Computed properties of PtZn2Ga (P63/mmc)

This crystal was built from IrZn2Ge (P63/mmc) by replacing Ir by Pt, then replacing Ge by Ga.

We optimised the atoms and lattice with plane-wave r2SCAN in VASP, keeping the symmetry. For comparison we relaxed it with PBEsol (GPAW) and the machine-learned potential PET-OMat-S.

Computing times, on virtual CPUs of a shared Intel Xeon server
Method | k-points | One run
r2SCAN (VASP) | 11×11×5 | not given
r2SCAN (GPAW) | 11×11×5 | 2.5 min on 6 CPUs
PBEsol (GPAW) | 11×11×5 | 2.5 min on 2 CPUs
mTASK (VASP) | 11×11×5 | not given
PET-OMat-S | n/a | under 1 s on 1 CPU
One run is the wall time to compute the 8-atom cell from scratch, at fixed geometry with those k-points, plus any analysis of its bands, orbitals and charges, which differs between methods.

The density of states is a broadened average over interpolated bands, and can be 20% or more from the value at the Fermi level itself. A review of the runs doubts the density of states, as the k-mesh, or the interpolation on it, may be too coarse.

data_PtZn2Ga
_symmetry_space_group_name_H-M 'P63/mmc'
_symmetry_Int_Tables_number 194
_cell_length_a 4.244
_cell_length_b 4.244
_cell_length_c 8.031
_cell_angle_alpha 90
_cell_angle_beta 90
_cell_angle_gamma 120
loop_
_atom_site_label
_atom_site_fract_x
_atom_site_fract_y
_atom_site_fract_z
Zn1 0.6667 0.3333 0.0756
Ga1 0 0 0.25
Pt1 0.3333 0.6667 0.25

At 0 K, PET-OMat-S finds no imaginary vibration in a supercell of 32 atoms.

Method | Formation energy (eV/atom) | Volume per atom (Å³) | Bulk modulus (GPa) | Density of states at E_F (states/eV per atom)
r2SCAN | −0.464 | 15.66 | n/a | 0.21
PBEsol | −0.416 | 15.48 | n/a | 0.22
PET-OMat-S | −0.421 | 16.21 | 113 | n/a

It has no band gap in r2SCAN.